Relaxed structures: Hf7TiC8

One point defect at a time was put into Hf7TiC8: C vacancy (site 3 of 3); Ti-on-Hf antisite (site 1 of 4). The perfect cell has 32 atoms. Its lattice was held, and the atoms relaxed.

Hf7TiC8 (C2/m), relaxed in PBEsol:
{"group": "C2/m", "cell": {"a": 11.201, "b": 6.468, "c": 5.602, "beta": 109.49}, "sites": [["C", "4i", 0.123, 0, 0.2541], ["C", "4i", 0.1252, 0.5, 0.2496], ["C", "8j", 0.1231, 0.2457, 0.7463], ["Hf", "2d", 0, 0.5, 0.5], ["Hf", "4f", 0.25, 0.25, 0.5], ["Hf", "4g", 0, 0.2483, 0], ["Hf", "4i", 0.2494, 0, 0], ["Ti", "2c", 0, 0, 0.5]]}

A neutral C vacancy (site 3 of 3) in Hf7TiC8 (C2/m), 32-atom cell, relaxed in r2SCAN:
31
Lattice="0 -6.5165 0 3.7608 3.2583 5.3181 -7.5244 -3.2583 5.3201" pbc="T T T"
Hf 0.006 -4.899 0.008
Hf 0.006 -1.617 0.008
C -1.883 -4.93 1.353
C -1.883 -1.587 1.353
C 0.91 0 1.35
Ti -0.953 -6.517 2.623
Hf 1.874 -4.887 2.653
Hf -3.741 -4.839 2.694
Hf -0.921 -3.258 2.673
Hf -3.741 -1.678 2.694
Hf 1.874 -1.63 2.653
C -2.784 -6.517 3.991
C -0.015 -4.896 3.992
C -2.84 -3.258 3.968
C 2.819 -3.258 3.991
C -0.015 -1.62 3.992
Hf -4.718 -6.517 5.309
Hf -1.905 -4.949 5.282
Hf -4.704 -3.258 5.341
Hf 1.025 -3.258 5.266
Hf -1.905 -1.567 5.282
Hf 0.92 0 5.325
C -6.582 -6.517 6.649
C -3.733 -4.902 6.664
C -3.733 -1.614 6.664
C -0.971 0 6.669
Hf -2.898 -3.258 8.031
Ti -2.799 0 7.961
C -1.889 -4.903 9.275
C -4.686 -3.258 9.296
C -1.889 -1.614 9.275

A neutral C vacancy (site 3 of 3) in Hf7TiC8 (C2/m), 32-atom cell, relaxed in PBEsol:
31
Lattice="0 -6.4681 0 3.7328 3.2341 5.2801 -7.4684 -3.2341 5.282" pbc="T T T"
Hf 0.005 -4.862 0.008
Hf 0.005 -1.606 0.008
C -1.867 -4.893 1.345
C -1.867 -1.575 1.345
C 0.901 0 1.343
Ti -0.944 -6.468 2.61
Hf 1.861 -4.851 2.635
Hf 1.861 -1.617 2.635
Hf -3.715 -4.807 2.672
Hf -0.916 -3.234 2.652
Hf -3.715 -1.661 2.672
C -2.818 -3.234 3.941
C -2.761 -6.468 3.96
C -0.016 -4.863 3.959
C -0.016 -1.605 3.959
Hf -1.889 -4.908 5.248
Hf 1.011 -3.234 5.229
Hf -1.889 -1.561 5.248
Hf -4.681 -6.468 5.269
Hf -4.669 -3.234 5.304
Hf 0.915 0 5.29
C -6.533 -6.468 6.6
C -3.705 -4.869 6.619
C -3.705 -1.599 6.619
C -0.966 0 6.623
Ti -2.78 0 7.905
Hf -2.87 -3.234 7.97
C -4.667 -6.468 9.241
C -1.877 -4.87 9.208
C -4.65 -3.234 9.23
C -1.877 -1.599 9.208

A neutral Ti-on-Hf antisite (site 1 of 4) in Hf7TiC8 (C2/m), 32-atom cell, relaxed in r2SCAN:
32
Lattice="0 -6.5165 0 3.7608 3.2583 5.3181 -7.5244 -3.2583 5.3201" pbc="T T T"
Hf 0 -4.9 0
Hf 0 -1.618 0
C -1.877 -1.605 1.35
C 0.916 0 1.348
C -1.874 -4.915 1.353
Ti -0.951 -6.508 2.676
Hf -3.758 -4.887 2.666
Hf -0.95 -3.265 2.671
Hf 1.878 1.629 2.66
C -2.777 -6.487 3.989
C -0.051 -4.916 3.994
C -2.812 -3.282 4.009
C -0.017 -1.603 3.973
C 2.816 0 3.989
Hf -4.679 -6.51 5.322
Ti -1.882 -4.902 5.319
Hf -4.695 -3.265 5.313
Hf 0.931 -3.265 5.325
Hf -1.882 -1.616 5.319
Hf 0.916 0.006 5.316
C -6.58 -6.517 6.65
C -3.713 -4.916 6.644
C -0.951 -3.282 6.629
C -0.987 0.029 6.649
C -3.746 -1.603 6.665
Ti -2.812 -6.508 7.962
Hf -5.641 -4.888 7.978
Hf -0.006 -4.887 7.972
Hf -2.814 -3.265 7.967
C -4.68 -6.516 9.29
C -1.89 -4.915 9.286
C -1.887 -1.605 9.288

A neutral Ti-on-Hf antisite (site 1 of 4) in Hf7TiC8 (C2/m), 32-atom cell, relaxed in PBEsol:
32
Lattice="0 -6.4681 0 3.7328 3.2341 5.2801 -7.4684 -3.2341 5.282" pbc="T T T"
Hf 0 -4.863 0
Hf 0 -1.606 0
C -1.859 -4.88 1.343
C -1.86 -1.591 1.343
C 0.906 0 1.341
Hf -3.732 -4.851 2.644
Hf 1.862 -4.852 2.643
Ti -0.943 -6.461 2.655
Hf -0.942 -3.241 2.652
C -0.018 -1.589 3.943
C -2.753 -6.438 3.96
C -0.053 -4.881 3.966
C -2.79 -3.26 3.983
C 2.796 0 3.961
Hf -4.646 -6.462 5.28
Ti -1.868 -4.863 5.281
Hf -4.66 -3.24 5.28
Hf 0.924 -3.24 5.282
Hf -1.868 -1.604 5.281
Hf 0.91 0.006 5.282
C -6.532 -6.468 6.601
C -3.683 -4.881 6.597
C -0.946 -3.26 6.579
C -3.718 -1.589 6.62
C -0.982 0.03 6.602
Ti -2.793 -6.461 7.907
Hf -5.597 -4.852 7.919
Hf -0.004 -4.851 7.918
Hf -2.794 -3.241 7.911
C -4.642 -6.468 9.221
C -1.877 -4.88 9.219
C -1.876 -1.591 9.219
